Relaxed structures: Ag3PS4

In Ag3PS4, every Ag atom was replaced by Na or Au. Each began in the structure of Ag3PS4, and the atoms and the lattice relaxed within its symmetry.

Ag3PS4 (Pmn21), relaxed in OFR2 (VASP):
{"group": "Pmn2_1", "cell": {"a": 7.536, "b": 6.926, "c": 6.346}, "sites": [["Ag", "2a", 0, 0.8409, 0.9632], ["Ag", "4b", 0.2086, 0.7129, 0.5568], ["P", "2a", 0, 0.2014, 0.5315], ["S", "2a", 0, 0.1908, 0.8554], ["S", "2a", 0, 0.9372, 0.3792], ["S", "4b", 0.2216, 0.3563, 0.4358]]}

Ag3PS4 (Pmn21), relaxed in LDA (SIESTA):
{"group": "Pmn2_1", "cell": {"a": 7.426, "b": 6.862, "c": 6.231}, "sites": [["Ag", "2a", 0, 0.8403, 0.958], ["Ag", "4b", 0.2079, 0.7143, 0.556], ["P", "2a", 0, 0.2019, 0.5327], ["S", "2a", 0, 0.1903, 0.8646], ["S", "2a", 0, 0.9366, 0.3726], ["S", "4b", 0.2249, 0.3609, 0.4373]]}

Na3PS4 (Pmn21), relaxed in HSE06 (our DFT code):
{"group": "Pmn2_1", "cell": {"a": 8.438, "b": 7.289, "c": 6.782}, "sites": [["Na", "2a", 0, 0.8592, 0.0153], ["Na", "4b", 0.2408, 0.6891, 0.5275], ["P", "2a", 0, 0.1896, 0.5282], ["S", "2a", 0, 0.1934, 0.829], ["S", "2a", 0, 0.9256, 0.4259], ["S", "4b", 0.1995, 0.3214, 0.4305]]}

Na3PS4 (Pmn21), relaxed in r2SCAN+D3(BJ) (our DFT code):
{"group": "Pmn2_1", "cell": {"a": 8.348, "b": 7.211, "c": 6.677}, "sites": [["Na", "2a", 0, 0.8498, 0.0114], ["Na", "4b", 0.2396, 0.6925, 0.5285], ["P", "2a", 0, 0.1911, 0.5289], ["S", "2a", 0, 0.1894, 0.8341], ["S", "2a", 0, 0.926, 0.42], ["S", "4b", 0.2014, 0.3264, 0.4316]]}

Au3PS4 (Pmn21), unstable to distortion according to a learned potential, relaxed in HSE06 (our DFT code):
{"group": "Pmn2_1", "cell": {"a": 8.476, "b": 7.684, "c": 6.328}, "sites": [["Au", "2a", 0, 0.0043, 0.0165], ["Au", "4b", 0.1811, 0.8196, 0.6204], ["P", "2a", 0, 0.2193, 0.4867], ["S", "2a", 0, 0.253, 0.8047], ["S", "2a", 0, 0.9495, 0.3901], ["S", "4b", 0.2033, 0.3357, 0.3879]]}

Au3PS4 (Pmn21), unstable to distortion according to a learned potential, relaxed in PBEsol (our DFT code) (doubtful: it relaxed to a cell whose proportions differ from the given one's by over 8%):
{"group": "Pmn2_1", "cell": {"a": 8.11, "b": 6.998, "c": 6.255}, "sites": [["Au", "2a", 0, 0.9808, 0.999], ["Au", "4b", 0.1818, 0.8038, 0.6196], ["P", "2a", 0, 0.2419, 0.4913], ["S", "2a", 0, 0.2718, 0.815], ["S", "2a", 0, 0.9455, 0.3782], ["S", "4b", 0.2145, 0.3708, 0.3958]]}

Au3PS4 (Pmn21), unstable to distortion according to a learned potential, relaxed in r2SCAN (our DFT code) (doubtful: it relaxed to a cell whose proportions differ from the given one's by over 8%):
{"group": "Pmn2_1", "cell": {"a": 8.34, "b": 7.127, "c": 6.378}, "sites": [["Au", "2a", 0, 0.0053, 0.0166], ["Au", "4b", 0.1815, 0.804, 0.6185], ["P", "2a", 0, 0.2361, 0.4881], ["S", "2a", 0, 0.2716, 0.8043], ["S", "2a", 0, 0.9434, 0.3863], ["S", "4b", 0.2079, 0.3605, 0.3911]]}

Au3PS4 (Pmn21), unstable to distortion according to a learned potential, relaxed in OFR2 (VASP) (doubtful: it relaxed to a cell whose proportions differ from the given one's by over 8%):
{"group": "Pmn2_1", "cell": {"a": 8.217, "b": 7.033, "c": 6.264}, "sites": [["Au", "2a", 0, 0.9875, 0.9999], ["Au", "4b", 0.1809, 0.8072, 0.623], ["P", "2a", 0, 0.2447, 0.4903], ["S", "2a", 0, 0.2767, 0.8128], ["S", "2a", 0, 0.9483, 0.3817], ["S", "4b", 0.2108, 0.3724, 0.3918]]}

Na3PS4 (Pmn21), held on the lattice of Ag3PS4, relaxed in HSE06 (our DFT code):
{"group": "Pmn2_1", "cell": {"a": 7.751, "b": 6.882, "c": 6.595}, "sites": [["Na", "2a", 0, 0.6206, 0.1508], ["Na", "4b", 0.2332, 0.826, 0.5768], ["P", "2a", 0, 0.2408, 0.4921], ["S", "2a", 0, 0.1378, 0.7797], ["S", "2a", 0, 0.9995, 0.3052], ["S", "4b", 0.2092, 0.404, 0.4165]]}

Na3PS4 (Pmn21), held on the lattice of Ag3PS4, relaxed in PBEsol (our DFT code):
{"group": "Pmn2_1", "cell": {"a": 7.549, "b": 6.769, "c": 6.463}, "sites": [["Na", "2a", 0, 0.627, 0.1499], ["Na", "4b", 0.2275, 0.8241, 0.5791], ["P", "2a", 0, 0.2472, 0.4923], ["S", "2a", 0, 0.0016, 0.3], ["S", "2a", 0, 0.1405, 0.7864], ["S", "4b", 0.214, 0.4145, 0.4138]]}

Na3PS4 (Pmn21), held on the lattice of Ag3PS4, relaxed in r2SCAN (our DFT code):
{"group": "Pmn2_1", "cell": {"a": 7.641, "b": 6.896, "c": 6.526}, "sites": [["Na", "2a", 0, 0.6228, 0.1544], ["Na", "4b", 0.2316, 0.8255, 0.5769], ["P", "2a", 0, 0.2409, 0.4913], ["S", "2a", 0, 0.1378, 0.7823], ["S", "2a", 0, 0.9987, 0.3022], ["S", "4b", 0.2121, 0.4047, 0.4152]]}

Na3PS4 (Pmn21), held on the lattice of Ag3PS4, relaxed in r2SCAN+D3(BJ) (our DFT code):
{"group": "Pmn2_1", "cell": {"a": 7.548, "b": 6.936, "c": 6.363}, "sites": [["Na", "2a", 0, 0.6238, 0.1566], ["Na", "4b", 0.228, 0.8259, 0.5771], ["P", "2a", 0, 0.2394, 0.4906], ["S", "2a", 0, 0.1364, 0.788], ["S", "2a", 0, 0.9982, 0.2974], ["S", "4b", 0.2135, 0.4034, 0.4138]]}

Na3PS4 (Pmn21), held on the lattice of Ag3PS4, relaxed in LDA (SIESTA):
{"group": "Pmn2_1", "cell": {"a": 7.427, "b": 6.862, "c": 6.23}, "sites": [["Na", "2a", 0, 0.6299, 0.1523], ["Na", "4b", 0.2219, 0.8259, 0.5807], ["P", "2a", 0, 0.2468, 0.4916], ["S", "2a", 0, 0.0007, 0.2934], ["S", "2a", 0, 0.1404, 0.7976], ["S", "4b", 0.2167, 0.4146, 0.4091]]}
